Crystal record: La2Ir4GaSi3 (P-4m2)

The starting structure is a calculated one from the Alexandria database (agm004521345).

Method
Our DFT code relaxed the cell in r2SCAN, with our DFT code's soft PAW datasets, plane waves to 500 eV, Gaussian smearing of 0.1 eV. A copy was also relaxed with the hybrid HSE06 (our DFT code), PBEsol (our DFT code) and the machine-learned potential SevenNet-0.

Computing times, on virtual CPUs of a shared AMD EPYC server
Method | k-points | One run
r2SCAN (our DFT code) | 7×7×3 | 54 s on 1 CPU
r2SCAN (GPAW) | 7×7×3 | not given
PBEsol (our DFT code) | 7×7×3 | 30 s on 1 CPU
TASK (VASP) | 7×7×3 | not given
r2SCAN+SOC (our DFT code) | 7×7×3 | 1.7 min on 1 CPU
HSE06 (our DFT code) | 7×7×3 | 74 s on 4 CPUs
SevenNet-0 | n/a | under 1 s on 1 CPU
One run is the wall time to compute the 10-atom cell from scratch, at fixed geometry with those k-points, plus any analysis of its bands, orbitals and charges, which differs between methods.

HSE06 tends to make a metal's bands too wide and its moments too large, so a GGA is often nearer to measurement. The density of states is a broadened average over interpolated bands, and can be 20% or more from the value at the Fermi level itself.

Structure
The crystal is tetragonal, P-4m2 (No. 115), with a = 4.206 Å, c = 10.086 Å. Its sites are Si 1d (0, 0, 1/2), 2g (1/2, 0, 0.1251); Ga 1c (1/2, 1/2, 1/2); La 2g (0, 1/2, 0.2545); Ir 1a (0, 0, 0), 1b (1/2, 1/2, 0), 2g (1/2, 0, 0.3648).

Properties
Formation energy (eV/atom): r2SCAN gives −1.044, HSE06 gives −1.102, PBEsol gives −0.976, SevenNet-0 gives −0.994
Volume per atom (Å³): r2SCAN gives 17.84, HSE06 gives 17.67, PBEsol gives 17.51, SevenNet-0 gives 18.16
Bulk modulus (GPa): PBEsol gives 175, SevenNet-0 gives 150
Density of states at E_F (states/eV per atom): r2SCAN gives 0.57, HSE06 gives 0.48, PBEsol gives 0.60
Shear modulus (GPa): PBEsol gives 60, SevenNet-0 gives 28
Debye temperature from elasticity (K): PBEsol gives 296, SevenNet-0 gives 204
Highest phonon at Γ (cm⁻¹): PBEsol gives 430, SevenNet-0 gives 353

It has no band gap in r2SCAN. It has none in HSE06 either.

Stability
At 0 K, PBEsol finds no imaginary vibration at the zone centre.